Relaxed structures: SnSi4C3Ge2

In SnSi4C3Ge2, one C atom in 9 (next to 1 Si) was replaced by N, P or As. All runs used one cell of 30 atoms, in which the atoms and the lattice relaxed.

SnSi4C3Ge2 (P3m1), relaxed in r2SCAN (VASP):
{"group": "P3m1", "cell": {"a": 3.485, "c": 14.682}, "sites": [["C", "1a", 0, 0, 0.6496], ["C", "1c", "2/3", "1/3", 0.2509], ["C", "1c", "2/3", "1/3", 0.8537], ["Ge", "1b", "1/3", "2/3", 0.0524], ["Ge", "1b", "1/3", "2/3", 0.4526], ["Si", "1b", "1/3", "2/3", 0.2138], ["Si", "1b", "1/3", "2/3", 0.6137], ["Si", "1c", "2/3", "1/3", 0.3815], ["Si", "1c", "2/3", "1/3", 0.9809], ["Sn", "1a", 0, 0, 0.8008]]}

SnSi4C3Ge2 (P3m1), relaxed in PBEsol (VASP):
{"group": "P3m1", "cell": {"a": 3.449, "c": 14.78}, "sites": [["C", "1a", 0, 0, 0.3508], ["C", "1c", "2/3", "1/3", 0.1469], ["C", "1c", "2/3", "1/3", 0.7498], ["Ge", "1b", "1/3", "2/3", 0.5452], ["Ge", "1b", "1/3", "2/3", 0.9455], ["Si", "1b", "1/3", "2/3", 0.3846], ["Si", "1b", "1/3", "2/3", 0.7848], ["Si", "1c", "2/3", "1/3", 0.0211], ["Si", "1c", "2/3", "1/3", 0.6205], ["Sn", "1a", 0, 0, 0.2007]]}

N substituting for C (next to 1 Si) in SnSi4C3Ge2 (P3m1), 1 in 9, relaxed in r2SCAN (VASP):
{"group": "P31m", "cell": {"a": 6.034, "c": 14.677}, "sites": [["C", "1a", 0, 0, 0.2506], ["C", "2b", "1/3", "2/3", 0.2506], ["C", "2b", "1/3", "2/3", 0.8548], ["C", "3c", 0, 0.6678, 0.6492], ["Ge", "3c", 0, 0.332, 0.052], ["Ge", "3c", 0, 0.3329, 0.4529], ["N", "1a", 0, 0, 0.8561], ["Si", "1a", 0, 0, 0.3811], ["Si", "1a", 0, 0, 0.9802], ["Si", "2b", "1/3", "2/3", 0.3814], ["Si", "2b", "1/3", "2/3", 0.9822], ["Si", "3c", 0, 0.332, 0.6142], ["Si", "3c", 0, 0.3327, 0.2137], ["Sn", "3c", 0, 0.663, 0.7995]]}

N substituting for C (next to 1 Si) in SnSi4C3Ge2 (P3m1), 1 in 9, relaxed in PBEsol (VASP):
{"group": "P31m", "cell": {"a": 5.978, "c": 14.769}, "sites": [["C", "1a", 0, 0, 0.2499], ["C", "2b", "1/3", "2/3", 0.25], ["C", "2b", "1/3", "2/3", 0.8542], ["C", "3c", 0, 0.6668, 0.6486], ["Ge", "3c", 0, 0.332, 0.054], ["Ge", "3c", 0, 0.3331, 0.4545], ["N", "1a", 0, 0, 0.8559], ["Si", "1a", 0, 0, 0.3793], ["Si", "1a", 0, 0, 0.9791], ["Si", "2b", "1/3", "2/3", 0.3797], ["Si", "2b", "1/3", "2/3", 0.9804], ["Si", "3c", 0, 0.3329, 0.2151], ["Si", "3c", 0, 0.333, 0.6154], ["Sn", "3c", 0, 0.6636, 0.7982]]}

P substituting for C (next to 1 Si) in SnSi4C3Ge2 (P3m1), 1 in 9, relaxed in r2SCAN (VASP):
{"group": "P31m", "cell": {"a": 6.13, "c": 14.818}, "sites": [["C", "1a", 0, 0, 0.25], ["C", "2b", "1/3", "2/3", 0.2541], ["C", "2b", "1/3", "2/3", 0.8531], ["C", "3c", 0, 0.6641, 0.6443], ["Ge", "3c", 0, 0.3309, 0.4505], ["Ge", "3c", 0, 0.3511, 0.0555], ["P", "1a", 0, 0, 0.8607], ["Si", "1a", 0, 0, 0.0104], ["Si", "1a", 0, 0, 0.38], ["Si", "2b", "1/3", "2/3", 0.3836], ["Si", "2b", "1/3", "2/3", 0.9801], ["Si", "3c", 0, 0.3312, 0.6098], ["Si", "3c", 0, 0.3397, 0.2164], ["Sn", "3c", 0, 0.634, 0.7925]]}

P substituting for C (next to 1 Si) in SnSi4C3Ge2 (P3m1), 1 in 9, relaxed in PBEsol (VASP):
{"group": "P31m", "cell": {"a": 6.079, "c": 14.88}, "sites": [["C", "1a", 0, 0, 0.2483], ["C", "2b", "1/3", "2/3", 0.2536], ["C", "2b", "1/3", "2/3", 0.8519], ["C", "3c", 0, 0.6646, 0.6437], ["Ge", "3c", 0, 0.33, 0.4518], ["Ge", "3c", 0, 0.3556, 0.0572], ["P", "1a", 0, 0, 0.8634], ["Si", "1a", 0, 0, 0.0129], ["Si", "1a", 0, 0, 0.3774], ["Si", "2b", "1/3", "2/3", 0.382], ["Si", "2b", "1/3", "2/3", 0.9778], ["Si", "3c", 0, 0.3306, 0.611], ["Si", "3c", 0, 0.3401, 0.2175], ["Sn", "3c", 0, 0.6361, 0.7914]]}

As substituting for C (next to 1 Si) in SnSi4C3Ge2 (P3m1), 1 in 9, relaxed in r2SCAN (VASP):
{"group": "P31m", "cell": {"a": 6.152, "c": 14.855}, "sites": [["As", "1a", 0, 0, 0.8621], ["C", "1a", 0, 0, 0.2497], ["C", "2b", "1/3", "2/3", 0.2549], ["C", "2b", "1/3", "2/3", 0.8528], ["C", "3c", 0, 0.6627, 0.6433], ["Ge", "3c", 0, 0.3301, 0.45], ["Ge", "3c", 0, 0.3541, 0.056], ["Si", "1a", 0, 0, 0.0175], ["Si", "1a", 0, 0, 0.3794], ["Si", "2b", "1/3", "2/3", 0.3841], ["Si", "2b", "1/3", "2/3", 0.9797], ["Si", "3c", 0, 0.3312, 0.6089], ["Si", "3c", 0, 0.342, 0.2169], ["Sn", "3c", 0, 0.6274, 0.7911]]}

As substituting for C (next to 1 Si) in SnSi4C3Ge2 (P3m1), 1 in 9, relaxed in PBEsol (VASP):
{"group": "P31m", "cell": {"a": 6.095, "c": 14.925}, "sites": [["As", "1a", 0, 0, 0.8664], ["C", "1a", 0, 0, 0.2476], ["C", "2b", "1/3", "2/3", 0.2545], ["C", "2b", "1/3", "2/3", 0.8512], ["C", "3c", 0, 0.6636, 0.6425], ["Ge", "3c", 0, 0.329, 0.4513], ["Ge", "3c", 0, 0.3602, 0.0578], ["Si", "1a", 0, 0, 0.0217], ["Si", "1a", 0, 0, 0.3765], ["Si", "2b", "1/3", "2/3", 0.3824], ["Si", "2b", "1/3", "2/3", 0.9768], ["Si", "3c", 0, 0.3303, 0.61], ["Si", "3c", 0, 0.3425, 0.2179], ["Sn", "3c", 0, 0.6306, 0.7898]]}
